Relaxed structures: AuIn8

In AuIn8, every Au atom was replaced by Zn, Pd or Cd. Each began in the structure of AuIn8, and the atoms and the lattice relaxed within its symmetry.

AuIn8 (I4/mmm), unstable to distortion according to a learned potential, relaxed in PBEsol (GPAW):
{"group": "I4/mmm", "cell": {"a": 9.814, "c": 4.466}, "sites": [["Au", "2a", 0, 0, 0], ["In", "8h", 0.1588, 0.1588, 0.5], ["In", "8i", 0, 0.3257, 0]]}

ZnIn8 (I4/mmm), relaxed in r2SCAN (VASP):
{"group": "I4/mmm", "cell": {"a": 9.965, "c": 4.536}, "sites": [["In", "8h", 0.1604, 0.1604, 0.5], ["In", "8i", 0, 0.3272, 0], ["Zn", "2a", 0, 0, 0]]}

CdIn8 (I4/mmm), relaxed in r2SCAN (VASP):
{"group": "I4/mmm", "cell": {"a": 10.061, "c": 4.591}, "sites": [["Cd", "2a", 0, 0, 0], ["In", "8h", 0.1637, 0.1637, 0.5], ["In", "8i", 0, 0.3302, 0]]}
